Relaxed structures: HfZr3O8

In HfZr3O8, every O atom was replaced by S or Se. Each began in the structure of HfZr3O8, and the atoms and the lattice relaxed within its symmetry.

HfZr3O8 (P-4m2), relaxed in LDA:
{"group": "P-4m2", "cell": {"a": 3.552, "c": 10.218}, "sites": [["Hf", "1d", 0, 0, 0.5], ["O", "2g", 0, 0.5, 0.147], ["O", "2g", 0, 0.5, 0.3979], ["O", "2g", 0, 0.5, 0.6462], ["O", "2g", 0, 0.5, 0.8965], ["Zr", "1a", 0, 0, 0], ["Zr", "2f", 0.5, 0.5, 0.2504]]}

HfZr3Se8 (P-4m2), unstable to distortion according to a learned potential, relaxed in LDA:
{"group": "P-4m2", "cell": {"a": 4.548, "c": 13.131}, "sites": [["Hf", "1d", 0, 0, 0.5], ["Se", "2g", 0, 0.5, 0.1466], ["Se", "2g", 0, 0.5, 0.3978], ["Se", "2g", 0, 0.5, 0.6461], ["Se", "2g", 0, 0.5, 0.8963], ["Zr", "1a", 0, 0, 0], ["Zr", "2f", 0.5, 0.5, 0.2502]]}
